Computed properties of Ge3Sn3S4Se2 (C2/m)

Ge3Sn3S4Se2 was derived from Pb3Sn3S4Se2 (C2/m; itself made from PbSnS2 by substitution) by replacing Pb by Ge.

How was it computed?
Structure relaxed by PBEsol in the program VASP. Relaxed separately: the machine-learned potential PET-MAD-S 1.6.

Computing times, on virtual CPUs of a shared Intel Xeon server
Method | k-points | One run
PBEsol (VASP) | 8×4×8 | 2.9 min on 8 CPUs
HSE06 (VASP) | 8×4×8 | 2.1 h on 16 CPUs
PET-MAD-S 1.6 | n/a | under 1 s on 1 CPU
One run is the wall time to compute the 12-atom cell from scratch, at fixed geometry with those k-points, plus any analysis of its bands, orbitals and charges, which differs between methods. HSE06 (VASP) takes its exact exchange from every second k-point along each axis.

A machine-learned potential finds that this structure, once disturbed, distorts and gains at least 18 meV per atom. The formation energy's elemental references include the S8 molecule.

Where are the atoms?
The crystal is monoclinic, C2/m (No. 12), with a = 17.368 Å, b = 3.958 Å, c = 7.959 Å, β = 104.0°. Its sites are S 4i (0.4926, 0, 0.259), 4i (0.1694, 0, 0.070); Se 4i (0.1642, 0, 0.593); Sn 2a (0, 0, 0), 4i (0.6635, 0, 0.322); Ge 4i (0.3344, 0, 0.159), 2c (0, 0, 1/2). Ge has 4 S at 2.67 to 2.78 and 2 Se at 2.77 to 2.79 Å.

What does the calculation predict?
Formation energy (eV/atom): PBEsol gives −0.339, PET-MAD-S 1.6 gives −0.277
Volume per atom (Å³): PBEsol gives 22.12, PET-MAD-S 1.6 gives 23.50
Bulk modulus (GPa): PET-MAD-S 1.6 gives 42

It has no band gap in PBEsol.

What is known of its stability?
At 0 K, PET-MAD-S 1.6 finds it unstable, with imaginary vibration at the zone centre (down to 131i cm⁻¹).